Magnetic moments of V4TlMn3O12 (Im-3)

The starting structure is that of NaV4Mn3O12 (R-3), with Na replaced by Tl.

Method
VASP relaxed the atoms and the lattice in PBE+U, with PBE PAW potentials (O, V_pv, Mn_pv, Tl_d), a 520 eV cutoff, Gaussian smearing of 0.05 eV, U = 3.25 eV on V d, U = 3.9 eV on Mn d and 4×4×4 k-points along the computed cell's own vectors. r2SCAN was run once at that geometry, with no U, from the same starting spins. The spins are collinear and spin–orbit coupling is left out, so no moment has an orbital part. An atom's moment is the part within a sphere round it, so the atoms' moments needn't add up to the cell's. In a test, such moments on V to Ni lay typically 0.2 to 0.4 μB from measured ordered moments. In a test, a search of spin orders like the one below ended with antiparallel spins for three in four known antiferromagnets, and with parallel ones for seven in eight ferromagnets.

Computing times, on virtual CPUs of a shared Intel Xeon server
Method | k-points | Work | Runs | Total CPU time
PBE+U (VASP) | 4×4×4 | 1 cell of 20 atoms, relaxed | 8 | 4.1 h
r2SCAN (VASP) | 4×4×4 | 1 cell of 20 atoms, fixed geometry | 1 | 23 min
A total includes any relaxation, mostly from another method's geometry, and further runs for band edges, spin states, other properties or references, whose cells and meshes can differ.

A machine-learned potential finds that the relaxed structure, once disturbed, distorts and gains about 17 meV per atom or more. In a metal, r2SCAN tends to overstate moments. The PBE+U formation energy is against the pure elements, each relaxed by the same method but with no U on V or Mn. It includes the fitted corrections of Wang et al. (2021) that the Materials Project uses: −0.687 eV for each O, −1.700 eV for each V and −1.668 eV for each Mn. In a test on known compounds, such values lay typically 0.05 eV per atom from measured enthalpies, and over 0.18 in one case of ten. It doesn't show whether the crystal is stable against other compounds.

Structure
The crystal is cubic (Im-3). Its 20-atom cell in fractional coordinates:
a, b, c = 6.549, 6.549, 6.549 Å; α, β, γ = 109.47°, 109.47°, 109.47°
O 0.3062 0.5013 0.1951
O 0.3062 0.1112 0.8049
O 0.6938 0.8888 0.1951
O 0.6938 0.4987 0.8049
O 0.1951 0.3062 0.5013
O 0.8049 0.3062 0.1112
O 0.1951 0.6938 0.8888
O 0.8049 0.6938 0.4987
O 0.5013 0.1951 0.3062
O 0.1112 0.8049 0.3062
O 0.8888 0.1951 0.6938
O 0.4987 0.8049 0.6938
V 0.5 0.5 0.5
V 0 0.5 0
V 0.5 0 0
V 0 0 0.5
Mn 0.5 0.5 0
Mn 0 0.5 0.5
Mn 0.5 0 0.5
Tl 0 0 0

Spin moments in μB, in the same order of atoms:
PBE+U: −0.09 −0.09 −0.09 −0.09 −0.09 −0.09 −0.09 −0.09 −0.09 −0.09 −0.09 −0.09 1.30 1.30 1.30 1.30 4.45 4.45 4.45 −0.21
r2SCAN: −0.07 −0.07 −0.07 −0.07 −0.07 −0.07 −0.07 −0.07 −0.07 −0.07 −0.07 −0.07 1.33 1.33 1.33 1.33 4.23 4.23 4.23 −0.06

Results
Net spin moment of the 20-atom cell: PBE+U gives 18.00 μB, r2SCAN gives 18.00 μB
Formation energy: PBE+U gives −2.136 eV/atom
Volume: PBE+U gives 10.81 Å³ per atom

In PBE+U the state given has parallel spins, and no gap or one of under 0.1 eV. Its spins started with sizes of 3 μB on V and 5 μB on Mn. The crystal was first relaxed from a start with parallel spins, and two other patterns of signs were then tried at that geometry. The first state is the one given. The nearest other had antiparallel spins that don't cancel, with a net moment of 4.04 μB for this cell, and lay 47 meV per atom of Mn or V above it. An order that wasn't tried may lie lower. The relaxation kept the symmetry of the atoms and their starting spins. Any distortions of under 0.02 Å were then averaged out. The crystal started in the space group R-3 and ended in Im-3.